Relaxed structures: Si3N4

In Si3N4, one N atom in 16 (site 1 of 2) was replaced by C, O or S. All runs used one cell of 28 atoms, in which the atoms and the lattice relaxed.

O substituting for N (site 1 of 2) in Si3N4 (P63/m), 1 in 16, spin-polarized, relaxed in PBE (VASP):
28
Lattice="0 0 5.8783 7.6818 -0.0047 0 3.8368 6.6546 0" pbc="T T T"
Si 5.182 1.143 0.957
Si 2.228 1.531 0.957
N 3.831 2.228 0.957
O 6.645 2.179 0.957
Si 4.04 3.965 0.957
N 10.125 4.67 0.957
N 6.263 6.446 0.957
N 5.268 0.208 2.424
N 1.391 1.976 2.426
N 7.679 4.44 2.43
N 4.869 4.452 2.423
Si 9.286 5.121 2.436
Si 6.283 5.487 2.426
Si 7.503 2.716 2.495
Si 5.227 1.163 3.896
Si 2.235 1.528 3.896
N 3.84 2.215 3.896
N 6.643 2.179 3.896
Si 4.056 3.948 3.896
N 10.141 4.66 3.896
N 6.247 6.441 3.896
Si 7.503 2.716 5.298
N 5.268 0.208 5.369
N 1.391 1.976 5.366
N 7.679 4.44 5.362
N 4.869 4.452 5.37
Si 9.286 5.121 5.356
Si 6.283 5.487 5.366

S substituting for N (site 1 of 2) in Si3N4 (P63/m), 1 in 16, spin-polarized, relaxed in PBE (VASP):
28
Lattice="0 0 5.9224 7.8905 0.061 0 3.9979 6.6921 0" pbc="T T T"
Si 5.113 1.088 0.964
Si 2.316 1.57 0.964
S 7.066 1.901 0.964
N 3.915 2.303 0.964
Si 4.166 4.047 0.964
N 10.423 4.792 0.964
N 6.493 6.512 0.964
N 5.016 4.544 2.439
N 7.916 4.53 2.426
Si 9.542 5.193 2.449
Si 6.487 5.545 2.445
N 5.243 0.222 2.466
N 1.577 2.031 2.463
Si 7.904 2.821 2.754
Si 5.327 1.206 3.925
Si 2.401 1.567 3.925
N 6.778 2.155 3.925
N 3.984 2.298 3.925
Si 4.183 4.038 3.925
N 10.436 4.791 3.925
N 6.469 6.501 3.925
Si 7.904 2.821 5.097
N 5.243 0.222 5.385
N 1.577 2.031 5.388
N 5.016 4.544 5.412
N 7.916 4.53 5.425
Si 9.542 5.193 5.401
Si 6.487 5.545 5.406
